Relaxed structures: Pt5SSe4Te5

Biaxial strain was applied to Pt5SSe4Te5 in the (0001) plane. Positive strain is tensile. Indices refer to the conventional cell of the ordered crystal (P3m1). The atoms and the rest of the lattice relaxed, so that the only stress is the imposed one.

Pt5SSe4Te5 (P3m1), relaxed in rev-vdW-DF2 (VASP):
{"group": "P3m1", "cell": {"a": 3.923, "c": 25.087}, "sites": [["Pt", "1b", "1/3", "2/3", 0.0116], ["Pt", "1b", "1/3", "2/3", 0.202], ["Pt", "1b", "1/3", "2/3", 0.3887], ["Pt", "1b", "1/3", "2/3", 0.59], ["Pt", "1b", "1/3", "2/3", 0.808], ["S", "1a", 0, 0, 0.1589], ["Se", "1a", 0, 0, 0.3396], ["Se", "1c", "2/3", "1/3", 0.2503], ["Se", "1c", "2/3", "1/3", 0.4374], ["Se", "1c", "2/3", "1/3", 0.8589], ["Te", "1a", 0, 0, 0.532], ["Te", "1a", 0, 0, 0.7522], ["Te", "1a", 0, 0, 0.9543], ["Te", "1c", "2/3", "1/3", 0.069], ["Te", "1c", "2/3", "1/3", 0.6473]]}

Pt5SSe4Te5 (P3m1), -0.5% biaxial strain in the (0001) plane, relaxed in r2SCAN+D3(BJ) (VASP):
{"group": "P3m1", "cell": {"a": 3.869, "c": 25.54}, "sites": [["Pt", "1b", "1/3", "2/3", 0.0114], ["Pt", "1b", "1/3", "2/3", 0.2018], ["Pt", "1b", "1/3", "2/3", 0.389], ["Pt", "1b", "1/3", "2/3", 0.5896], ["Pt", "1b", "1/3", "2/3", 0.8084], ["S", "1a", 0, 0, 0.159], ["Se", "1a", 0, 0, 0.3407], ["Se", "1c", "2/3", "1/3", 0.2493], ["Se", "1c", "2/3", "1/3", 0.437], ["Se", "1c", "2/3", "1/3", 0.8585], ["Te", "1a", 0, 0, 0.5328], ["Te", "1a", 0, 0, 0.7535], ["Te", "1a", 0, 0, 0.9552], ["Te", "1c", "2/3", "1/3", 0.0677], ["Te", "1c", "2/3", "1/3", 0.646]]}

Pt5SSe4Te5 (P3m1), -0.5% biaxial strain in the (0001) plane, relaxed in rev-vdW-DF2 (VASP):
{"group": "P3m1", "cell": {"a": 3.903, "c": 25.255}, "sites": [["Pt", "1b", "1/3", "2/3", 0.0115], ["Pt", "1b", "1/3", "2/3", 0.2019], ["Pt", "1b", "1/3", "2/3", 0.3887], ["Pt", "1b", "1/3", "2/3", 0.5899], ["Pt", "1b", "1/3", "2/3", 0.8082], ["S", "1a", 0, 0, 0.1587], ["Se", "1a", 0, 0, 0.3395], ["Se", "1c", "2/3", "1/3", 0.2503], ["Se", "1c", "2/3", "1/3", 0.4374], ["Se", "1c", "2/3", "1/3", 0.8591], ["Te", "1a", 0, 0, 0.5319], ["Te", "1a", 0, 0, 0.7522], ["Te", "1a", 0, 0, 0.9542], ["Te", "1c", "2/3", "1/3", 0.069], ["Te", "1c", "2/3", "1/3", 0.6473]]}

Pt5SSe4Te5 (P3m1), +0.5% biaxial strain in the (0001) plane, relaxed in r2SCAN+D3(BJ) (VASP):
{"group": "P3m1", "cell": {"a": 3.908, "c": 25.156}, "sites": [["Pt", "1b", "1/3", "2/3", 0.0112], ["Pt", "1b", "1/3", "2/3", 0.2022], ["Pt", "1b", "1/3", "2/3", 0.3892], ["Pt", "1b", "1/3", "2/3", 0.5901], ["Pt", "1b", "1/3", "2/3", 0.8074], ["S", "1a", 0, 0, 0.1594], ["Se", "1a", 0, 0, 0.3409], ["Se", "1c", "2/3", "1/3", 0.2496], ["Se", "1c", "2/3", "1/3", 0.4372], ["Se", "1c", "2/3", "1/3", 0.8577], ["Te", "1a", 0, 0, 0.5333], ["Te", "1a", 0, 0, 0.7527], ["Te", "1a", 0, 0, 0.9551], ["Te", "1c", "2/3", "1/3", 0.0676], ["Te", "1c", "2/3", "1/3", 0.6465]]}

Pt5SSe4Te5 (P3m1), +0.5% biaxial strain in the (0001) plane, relaxed in rev-vdW-DF2 (VASP):
{"group": "P3m1", "cell": {"a": 3.942, "c": 24.92}, "sites": [["Pt", "1b", "1/3", "2/3", 0.0115], ["Pt", "1b", "1/3", "2/3", 0.2021], ["Pt", "1b", "1/3", "2/3", 0.3888], ["Pt", "1b", "1/3", "2/3", 0.5901], ["Pt", "1b", "1/3", "2/3", 0.8077], ["S", "1a", 0, 0, 0.1591], ["Se", "1a", 0, 0, 0.3397], ["Se", "1c", "2/3", "1/3", 0.2503], ["Se", "1c", "2/3", "1/3", 0.4373], ["Se", "1c", "2/3", "1/3", 0.8586], ["Te", "1a", 0, 0, 0.5322], ["Te", "1a", 0, 0, 0.752], ["Te", "1a", 0, 0, 0.9543], ["Te", "1c", "2/3", "1/3", 0.0689], ["Te", "1c", "2/3", "1/3", 0.6473]]}

Pt5SSe4Te5 (P3m1), +1% biaxial strain in the (0001) plane, relaxed in r2SCAN+D3(BJ) (VASP):
{"group": "P3m1", "cell": {"a": 3.927, "c": 24.981}, "sites": [["Pt", "1b", "1/3", "2/3", 0.0112], ["Pt", "1b", "1/3", "2/3", 0.2023], ["Pt", "1b", "1/3", "2/3", 0.3893], ["Pt", "1b", "1/3", "2/3", 0.5902], ["Pt", "1b", "1/3", "2/3", 0.8072], ["S", "1a", 0, 0, 0.1596], ["Se", "1a", 0, 0, 0.341], ["Se", "1c", "2/3", "1/3", 0.2496], ["Se", "1c", "2/3", "1/3", 0.4371], ["Se", "1c", "2/3", "1/3", 0.8574], ["Te", "1a", 0, 0, 0.5333], ["Te", "1a", 0, 0, 0.7525], ["Te", "1a", 0, 0, 0.9551], ["Te", "1c", "2/3", "1/3", 0.0675], ["Te", "1c", "2/3", "1/3", 0.6465]]}

Pt5SSe4Te5 (P3m1), +1% biaxial strain in the (0001) plane, relaxed in rev-vdW-DF2 (VASP):
{"group": "P3m1", "cell": {"a": 3.962, "c": 24.763}, "sites": [["Pt", "1b", "1/3", "2/3", 0.0115], ["Pt", "1b", "1/3", "2/3", 0.2022], ["Pt", "1b", "1/3", "2/3", 0.3888], ["Pt", "1b", "1/3", "2/3", 0.5901], ["Pt", "1b", "1/3", "2/3", 0.8076], ["S", "1a", 0, 0, 0.1593], ["Se", "1a", 0, 0, 0.3398], ["Se", "1c", "2/3", "1/3", 0.2503], ["Se", "1c", "2/3", "1/3", 0.4372], ["Se", "1c", "2/3", "1/3", 0.8584], ["Te", "1a", 0, 0, 0.5322], ["Te", "1a", 0, 0, 0.752], ["Te", "1a", 0, 0, 0.9544], ["Te", "1c", "2/3", "1/3", 0.0688], ["Te", "1c", "2/3", "1/3", 0.6472]]}

Pt5SSe4Te5 (P3m1), +1% biaxial strain in the (0001) plane, other dimensions held, relaxed in r2SCAN+D3(BJ) (VASP):
{"group": "P3m1", "cell": {"a": 3.927, "c": 25.345}, "sites": [["Pt", "1b", "1/3", "2/3", 0.0115], ["Pt", "1b", "1/3", "2/3", 0.2023], ["Pt", "1b", "1/3", "2/3", 0.3891], ["Pt", "1b", "1/3", "2/3", 0.5896], ["Pt", "1b", "1/3", "2/3", 0.8077], ["S", "1a", 0, 0, 0.16], ["Se", "1a", 0, 0, 0.3414], ["Se", "1c", "2/3", "1/3", 0.2491], ["Se", "1c", "2/3", "1/3", 0.4364], ["Se", "1c", "2/3", "1/3", 0.8573], ["Te", "1a", 0, 0, 0.5335], ["Te", "1a", 0, 0, 0.7536], ["Te", "1a", 0, 0, 0.956], ["Te", "1c", "2/3", "1/3", 0.0672], ["Te", "1c", "2/3", "1/3", 0.6453]]}

Pt5SSe4Te5 (P3m1), +1% biaxial strain in the (0001) plane, other dimensions held, relaxed in rev-vdW-DF2 (VASP):
{"group": "P3m1", "cell": {"a": 3.962, "c": 25.09}, "sites": [["Pt", "1b", "1/3", "2/3", 0.0117], ["Pt", "1b", "1/3", "2/3", 0.2022], ["Pt", "1b", "1/3", "2/3", 0.3887], ["Pt", "1b", "1/3", "2/3", 0.5897], ["Pt", "1b", "1/3", "2/3", 0.8078], ["S", "1a", 0, 0, 0.1596], ["Se", "1a", 0, 0, 0.3402], ["Se", "1c", "2/3", "1/3", 0.2498], ["Se", "1c", "2/3", "1/3", 0.4368], ["Se", "1c", "2/3", "1/3", 0.8582], ["Te", "1a", 0, 0, 0.5325], ["Te", "1a", 0, 0, 0.7528], ["Te", "1a", 0, 0, 0.9551], ["Te", "1c", "2/3", "1/3", 0.0684], ["Te", "1c", "2/3", "1/3", 0.6464]]}
